Relaxed structures: Ni4AuAl3

In Ni4AuAl3, every Au atom was replaced by Cu, Pd, Ag or Pt. Each began in the structure of Ni4AuAl3, and the atoms and the lattice relaxed within its symmetry.

Ni4AuAl3 (P4/mmm), relaxed in r2SCAN (VASP):
{"group": "P4/mmm", "cell": {"a": 3.924, "c": 6.376}, "sites": [["Al", "1b", 0, 0, 0.5], ["Al", "1c", 0.5, 0.5, 0], ["Al", "1d", 0.5, 0.5, 0.5], ["Au", "1a", 0, 0, 0], ["Ni", "4i", 0, 0.5, 0.2727]]}

Ni4AuAl3 (P4/mmm), relaxed in PBEsol (GPAW):
{"group": "P4/mmm", "cell": {"a": 3.924, "c": 6.382}, "sites": [["Al", "1b", 0, 0, 0.5], ["Al", "1c", 0.5, 0.5, 0], ["Al", "1d", 0.5, 0.5, 0.5], ["Au", "1a", 0, 0, 0], ["Ni", "4i", 0, 0.5, 0.2724]]}

Ni4CuAl3 (P4/mmm), relaxed in r2SCAN (VASP):
{"group": "P4/mmm", "cell": {"a": 3.987, "c": 5.782}, "sites": [["Al", "1b", 0, 0, 0.5], ["Al", "1c", 0.5, 0.5, 0], ["Al", "1d", 0.5, 0.5, 0.5], ["Cu", "1a", 0, 0, 0], ["Ni", "4i", 0, 0.5, 0.253]]}

Ni4CuAl3 (P4/mmm), relaxed in PBEsol (GPAW):
{"group": "P4/mmm", "cell": {"a": 3.988, "c": 5.793}, "sites": [["Al", "1b", 0, 0, 0.5], ["Al", "1c", 0.5, 0.5, 0], ["Al", "1d", 0.5, 0.5, 0.5], ["Cu", "1a", 0, 0, 0], ["Ni", "4i", 0, 0.5, 0.2528]]}

Ni4PdAl3 (P4/mmm), relaxed in PBEsol (GPAW):
{"group": "P4/mmm", "cell": {"a": 3.833, "c": 6.502}, "sites": [["Al", "1b", 0, 0, 0.5], ["Al", "1c", 0.5, 0.5, 0], ["Al", "1d", 0.5, 0.5, 0.5], ["Ni", "4i", 0, 0.5, 0.2677], ["Pd", "1a", 0, 0, 0]]}

Ni4AgAl3 (P4/mmm), relaxed in PBEsol (GPAW):
{"group": "P4/mmm", "cell": {"a": 3.946, "c": 6.273}, "sites": [["Ag", "1a", 0, 0, 0], ["Al", "1b", 0, 0, 0.5], ["Al", "1c", 0.5, 0.5, 0], ["Al", "1d", 0.5, 0.5, 0.5], ["Ni", "4i", 0, 0.5, 0.2699]]}

Ni4PtAl3 (P4/mmm), relaxed in PBEsol (GPAW):
{"group": "P4/mmm", "cell": {"a": 3.833, "c": 6.525}, "sites": [["Al", "1b", 0, 0, 0.5], ["Al", "1c", 0.5, 0.5, 0], ["Al", "1d", 0.5, 0.5, 0.5], ["Ni", "4i", 0, 0.5, 0.2686], ["Pt", "1a", 0, 0, 0]]}

Ni4CuAl3 (P4/mmm), held on the lattice of Ni4AuAl3, relaxed in r2SCAN (VASP):
{"group": "P4/mmm", "cell": {"a": 3.924, "c": 6.376}, "sites": [["Al", "1b", 0, 0, 0.5], ["Al", "1c", 0.5, 0.5, 0], ["Al", "1d", 0.5, 0.5, 0.5], ["Cu", "1a", 0, 0, 0], ["Ni", "4i", 0, 0.5, 0.2555]]}

Ni4CuAl3 (P4/mmm), held on the lattice of Ni4AuAl3, relaxed in PBEsol (GPAW):
{"group": "P4/mmm", "cell": {"a": 3.924, "c": 6.381}, "sites": [["Al", "1b", 0, 0, 0.5], ["Al", "1c", 0.5, 0.5, 0], ["Al", "1d", 0.5, 0.5, 0.5], ["Cu", "1a", 0, 0, 0], ["Ni", "4i", 0, 0.5, 0.2551]]}
